Relaxed structures: Rb2Sc2Bi2S

In Rb2Sc2Bi2S, one Bi atom in 10 was replaced by Sn or Sb. All runs used one cell of 35 atoms, in which the atoms and the lattice relaxed.

Rb2Sc2Bi2S (I4/mmm), relaxed in PBE (VASP):
{"group": "I4/mmm", "cell": {"a": 5.0, "c": 19.011}, "sites": [["Bi", "4e", 0, 0, 0.3952], ["Rb", "4e", 0, 0, 0.1782], ["S", "2a", 0, 0, 0], ["Sc", "4c", 0, 0.5, 0]]}

Sn substituting for Bi in Rb2Sc2Bi2S (I4/mmm), 1 in 10, relaxed in PBE (VASP):
{"group": "I4", "cell": {"a": 11.244, "c": 18.857}, "sites": [["Bi", "2a", 0, 0, 0.3863], ["Bi", "8c", 0.0989, 0.2986, 0.6923], ["Bi", "8c", 0.1004, 0.2979, 0.907], ["Rb", "2a", 0, 0, 0.6228], ["Rb", "2a", 0, 0, 0.9767], ["Rb", "8c", 0.0994, 0.3021, 0.4777], ["Rb", "8c", 0.0996, 0.2991, 0.1229], ["S", "2a", 0, 0, 0.7996], ["S", "8c", 0.1004, 0.3023, 0.3007], ["Sc", "4b", 0, 0.5, 0.2996], ["Sc", "8c", 0.0915, 0.7967, 0.8002], ["Sc", "8c", 0.1079, 0.7869, 0.2984], ["Sn", "2a", 0, 0, 0.219]]}

Sb substituting for Bi in Rb2Sc2Bi2S (I4/mmm), 1 in 10, relaxed in PBE (VASP):
{"group": "I4", "cell": {"a": 11.171, "c": 18.973}, "sites": [["Bi", "2a", 0, 0, 0.4058], ["Bi", "8c", 0.0997, 0.3002, 0.6949], ["Bi", "8c", 0.1001, 0.3, 0.9048], ["Rb", "2a", 0, 0, 0.6215], ["Rb", "2a", 0, 0, 0.9789], ["Rb", "8c", 0.0992, 0.2975, 0.1218], ["Rb", "8c", 0.0995, 0.2999, 0.4783], ["S", "2a", 0, 0, 0.8001], ["S", "8c", 0.1, 0.2999, 0.2999], ["Sb", "2a", 0, 0, 0.1997], ["Sc", "4b", 0, 0.5, 0.2999], ["Sc", "8c", 0.0991, 0.8017, 0.2989], ["Sc", "8c", 0.1007, 0.8003, 0.8]]}
